Relaxed structures: Y2RuAgC

In Y2RuAgC, one C atom in 6 was replaced by B, N or S. All runs used one cell of 30 atoms, in which the atoms and the lattice relaxed.

Y2RuAgC (P4/mmm), relaxed in r2SCAN:
{"group": "P4/mmm", "cell": {"a": 4.989, "c": 3.873}, "sites": [["Ag", "1c", 0.5, 0.5, 0], ["C", "1b", 0, 0, 0.5], ["Ru", "1a", 0, 0, 0], ["Y", "2e", 0, 0.5, 0.5]]}

Y2RuAgC (P4/mmm), relaxed in PBEsol:
{"group": "P4/mmm", "cell": {"a": 4.927, "c": 3.856}, "sites": [["Ag", "1c", 0.5, 0.5, 0], ["C", "1b", 0, 0, 0.5], ["Ru", "1a", 0, 0, 0], ["Y", "2e", 0, 0.5, 0.5]]}

Y2RuAgC (P4/mmm), relaxed in HSE06:
{"group": "P4/mmm", "cell": {"a": 4.987, "c": 3.858}, "sites": [["Ag", "1c", 0.5, 0.5, 0], ["C", "1b", 0, 0, 0.5], ["Ru", "1a", 0, 0, 0], ["Y", "2e", 0, 0.5, 0.5]]}

Y2RuAgC (P4/mmm), relaxed in HSEsol:
{"group": "P4/mmm", "cell": {"a": 4.939, "c": 3.835}, "sites": [["Ag", "1c", 0.5, 0.5, 0], ["C", "1b", 0, 0, 0.5], ["Ru", "1a", 0, 0, 0], ["Y", "2e", 0, 0.5, 0.5]]}

B substituting for C in Y2RuAgC (P4/mmm), 1 in 6, relaxed in r2SCAN:
{"group": "I4/mmm", "cell": {"a": 7.074, "c": 23.344}, "sites": [["Ag", "4d", 0, 0.5, 0.25], ["Ag", "8g", 0, 0.5, 0.084], ["B", "2a", 0, 0, 0], ["C", "2b", 0, 0, 0.5], ["C", "4e", 0, 0, 0.169], ["C", "4e", 0, 0, 0.3343], ["Ru", "4e", 0, 0, 0.0852], ["Ru", "4e", 0, 0, 0.2513], ["Ru", "4e", 0, 0, 0.4169], ["Y", "8h", 0.2477, 0.2477, 0.5], ["Y", "16m", 0.2499, 0.2499, 0.3334]]}

B substituting for C in Y2RuAgC (P4/mmm), 1 in 6, relaxed in PBEsol:
{"group": "I4/mmm", "cell": {"a": 6.986, "c": 23.239}, "sites": [["Ag", "4d", 0, 0.5, 0.25], ["Ag", "8g", 0, 0.5, 0.084], ["B", "2a", 0, 0, 0], ["C", "2b", 0, 0, 0.5], ["C", "4e", 0, 0, 0.1689], ["C", "4e", 0, 0, 0.3342], ["Ru", "4e", 0, 0, 0.0852], ["Ru", "4e", 0, 0, 0.2512], ["Ru", "4e", 0, 0, 0.4169], ["Y", "8h", 0.2476, 0.2476, 0.5], ["Y", "16m", 0.2499, 0.2499, 0.3333]]}

B substituting for C in Y2RuAgC (P4/mmm), 1 in 6, relaxed in HSE06:
{"group": "I4/mmm", "cell": {"a": 7.072, "c": 23.262}, "sites": [["Ag", "4d", 0, 0.5, 0.25], ["Ag", "8g", 0, 0.5, 0.084], ["B", "2a", 0, 0, 0], ["C", "2b", 0, 0, 0.5], ["C", "4e", 0, 0, 0.1693], ["C", "4e", 0, 0, 0.3343], ["Ru", "4e", 0, 0, 0.0854], ["Ru", "4e", 0, 0, 0.2514], ["Ru", "4e", 0, 0, 0.417], ["Y", "8h", 0.2478, 0.2478, 0.5], ["Y", "16m", 0.2499, 0.2499, 0.3334]]}

B substituting for C in Y2RuAgC (P4/mmm), 1 in 6, relaxed in HSEsol:
{"group": "I4/mmm", "cell": {"a": 7.004, "c": 23.125}, "sites": [["Ag", "4d", 0, 0.5, 0.25], ["Ag", "8g", 0, 0.5, 0.084], ["B", "2a", 0, 0, 0], ["C", "2b", 0, 0, 0.5], ["C", "4e", 0, 0, 0.1692], ["C", "4e", 0, 0, 0.3343], ["Ru", "4e", 0, 0, 0.0853], ["Ru", "4e", 0, 0, 0.2514], ["Ru", "4e", 0, 0, 0.417], ["Y", "8h", 0.2478, 0.2478, 0.5], ["Y", "16m", 0.2499, 0.2499, 0.3334]]}

N substituting for C in Y2RuAgC (P4/mmm), 1 in 6, relaxed in r2SCAN:
{"group": "I4/mmm", "cell": {"a": 7.032, "c": 23.221}, "sites": [["Ag", "4d", 0, 0.5, 0.25], ["Ag", "8g", 0, 0.5, 0.0829], ["C", "2b", 0, 0, 0.5], ["C", "4e", 0, 0, 0.1663], ["C", "4e", 0, 0, 0.333], ["N", "2a", 0, 0, 0], ["Ru", "4e", 0, 0, 0.0848], ["Ru", "4e", 0, 0, 0.2492], ["Ru", "4e", 0, 0, 0.4169], ["Y", "8h", 0.2482, 0.2482, 0], ["Y", "16m", 0.2497, 0.2497, 0.3333]]}

N substituting for C in Y2RuAgC (P4/mmm), 1 in 6, relaxed in PBEsol:
{"group": "I4/mmm", "cell": {"a": 6.947, "c": 23.115}, "sites": [["Ag", "4d", 0, 0.5, 0.25], ["Ag", "8g", 0, 0.5, 0.0829], ["C", "2b", 0, 0, 0.5], ["C", "4e", 0, 0, 0.1661], ["C", "4e", 0, 0, 0.333], ["N", "2a", 0, 0, 0], ["Ru", "4e", 0, 0, 0.0843], ["Ru", "4e", 0, 0, 0.2493], ["Ru", "4e", 0, 0, 0.4168], ["Y", "8h", 0.2483, 0.2483, 0], ["Y", "16m", 0.2497, 0.2497, 0.3333]]}

N substituting for C in Y2RuAgC (P4/mmm), 1 in 6, relaxed in HSE06:
{"group": "I4/mmm", "cell": {"a": 7.03, "c": 23.126}, "sites": [["Ag", "4d", 0, 0.5, 0.25], ["Ag", "8g", 0, 0.5, 0.083], ["C", "2b", 0, 0, 0.5], ["C", "4e", 0, 0, 0.1662], ["C", "4e", 0, 0, 0.333], ["N", "2a", 0, 0, 0], ["Ru", "4e", 0, 0, 0.0848], ["Ru", "4e", 0, 0, 0.249], ["Ru", "4e", 0, 0, 0.417], ["Y", "8h", 0.2485, 0.2485, 0], ["Y", "16m", 0.2498, 0.2498, 0.3333]]}

N substituting for C in Y2RuAgC (P4/mmm), 1 in 6, relaxed in HSEsol:
{"group": "I4/mmm", "cell": {"a": 6.961, "c": 22.99}, "sites": [["Ag", "4d", 0, 0.5, 0.25], ["Ag", "8g", 0, 0.5, 0.083], ["C", "2b", 0, 0, 0.5], ["C", "4e", 0, 0, 0.1662], ["C", "4e", 0, 0, 0.333], ["N", "2a", 0, 0, 0], ["Ru", "4e", 0, 0, 0.0847], ["Ru", "4e", 0, 0, 0.2491], ["Ru", "4e", 0, 0, 0.417], ["Y", "8h", 0.2483, 0.2483, 0], ["Y", "16m", 0.2498, 0.2498, 0.3333]]}

S substituting for C in Y2RuAgC (P4/mmm), 1 in 6, relaxed in r2SCAN:
{"group": "I4/mmm", "cell": {"a": 7.109, "c": 23.65}, "sites": [["Ag", "4d", 0, 0.5, 0.25], ["Ag", "8g", 0, 0.5, 0.0839], ["C", "2b", 0, 0, 0.5], ["C", "4e", 0, 0, 0.1732], ["C", "4e", 0, 0, 0.336], ["Ru", "4e", 0, 0, 0.0943], ["Ru", "4e", 0, 0, 0.2534], ["Ru", "4e", 0, 0, 0.4174], ["S", "2a", 0, 0, 0], ["Y", "8h", 0.2384, 0.2384, 0.5], ["Y", "16m", 0.2492, 0.2492, 0.3323]]}

S substituting for C in Y2RuAgC (P4/mmm), 1 in 6, relaxed in PBEsol:
{"group": "I4/mmm", "cell": {"a": 7.02, "c": 23.533}, "sites": [["Ag", "4d", 0, 0.5, 0.25], ["Ag", "8g", 0, 0.5, 0.0839], ["C", "2b", 0, 0, 0.5], ["C", "4e", 0, 0, 0.1729], ["C", "4e", 0, 0, 0.3358], ["Ru", "4e", 0, 0, 0.0936], ["Ru", "4e", 0, 0, 0.2533], ["Ru", "4e", 0, 0, 0.4173], ["S", "2a", 0, 0, 0], ["Y", "8h", 0.2386, 0.2386, 0.5], ["Y", "16m", 0.2493, 0.2493, 0.3324]]}

S substituting for C in Y2RuAgC (P4/mmm), 1 in 6, relaxed in HSE06:
{"group": "I4/mmm", "cell": {"a": 7.108, "c": 23.56}, "sites": [["Ag", "4d", 0, 0.5, 0.25], ["Ag", "8g", 0, 0.5, 0.0838], ["C", "2b", 0, 0, 0.5], ["C", "4e", 0, 0, 0.1733], ["C", "4e", 0, 0, 0.3362], ["Ru", "4e", 0, 0, 0.0945], ["Ru", "4e", 0, 0, 0.2534], ["Ru", "4e", 0, 0, 0.4176], ["S", "2a", 0, 0, 0], ["Y", "8h", 0.2381, 0.2381, 0.5], ["Y", "16m", 0.2492, 0.2492, 0.3323]]}

S substituting for C in Y2RuAgC (P4/mmm), 1 in 6, relaxed in HSEsol:
{"group": "I4/mmm", "cell": {"a": 7.038, "c": 23.409}, "sites": [["Ag", "4d", 0, 0.5, 0.25], ["Ag", "8g", 0, 0.5, 0.0838], ["C", "2b", 0, 0, 0.5], ["C", "4e", 0, 0, 0.1731], ["C", "4e", 0, 0, 0.336], ["Ru", "4e", 0, 0, 0.094], ["Ru", "4e", 0, 0, 0.2533], ["Ru", "4e", 0, 0, 0.4175], ["S", "2a", 0, 0, 0], ["Y", "8h", 0.2384, 0.2384, 0.5], ["Y", "16m", 0.2493, 0.2493, 0.3324]]}
